Crystal record: Pb2Sb2O7 (C2/m)

This crystal was derived from Ca2V2O7 (C2/m) by replacing V by Sb, then replacing Ca by Pb.

Structure relaxed by PBEsol in our DFT code. Relaxed separately: the hybrid HSE06 (our DFT code) and the machine-learned potential SevenNet-0.

Computing times, on virtual CPUs of a shared AMD EPYC server
Method | k-points | One run
PBEsol (our DFT code) | 5×5×5 | 37 s on 1 CPU
r2SCAN (our DFT code) | 5×5×5 | 29 s on 1 CPU
HSE06 (our DFT code) | 3×3×3 | 57 s on 1 CPU
Hartree-Fock (our DFT code) | 3×3×3 | 81 s on 1 CPU
HSE06 (VASP) | 3×3×3 | not given
SevenNet-0 | n/a | under 1 s on 1 CPU
One run is the wall time to compute the 11-atom cell from scratch, at fixed geometry with those k-points, plus any analysis of its bands, orbitals and charges, which differs between methods. Semilocal runs correct the energies, forces and stresses of HSE06 (our DFT code) and Hartree-Fock (our DFT code) for a coarse k-mesh, and a single run's time leaves them out.

Spin-orbit coupling is left out of the properties listed below, though the crystal holds Pb and Sb. The HSE06 k-mesh is coarse, which can put its gap about 0.05 eV off.

Band gap (eV): PBEsol gives 1.39, HSE06 gives 2.89
Formation energy (eV/atom): PBEsol gives −1.207, HSE06 gives −1.160, SevenNet-0 gives −1.264
Volume per atom (Å³): PBEsol gives 18.32, HSE06 gives 18.39, SevenNet-0 gives 19.08
Mean static permittivity: PBEsol gives 15.2
Bulk modulus (GPa): PBEsol gives 82, SevenNet-0 gives 69
Harmonic-mean hole mass (m_e): HSE06 gives 2.17

In PBEsol the gap is nearly direct; the valence edge is mainly O p and Pb s. Hartree-Fock typically makes a semiconductor's gap 5.9 eV too wide. Hartree-Fock in our DFT code disagrees on the band gap, giving 10.09 eV.

At 0 K, PBEsol finds no imaginary vibration at the zone centre, though r2SCAN in our DFT code finds almost no stiffness against one strain.

The crystal is monoclinic (C2/m). Its primitive cell in fractional coordinates:
a, b, c = 6.241, 6.241, 5.822 Å; α, β, γ = 96.31°, 96.31°, 114.82°
O 0 0 0.5
O 0.4357 0.4357 0.6951
O 0.5643 0.5643 0.3049
O 0.0665 0.3747 0.217
O 0.9335 0.6253 0.783
O 0.6253 0.9335 0.783
O 0.3747 0.0665 0.217
Pb 0.6929 0.3071 0
Pb 0.3071 0.6929 0
Sb 0.254 0.254 0.3888
Sb 0.746 0.746 0.6112

Sb has 5 O at 1.89 to 2.24 Å; Pb has 6 O at 2.37 to 2.67 Å.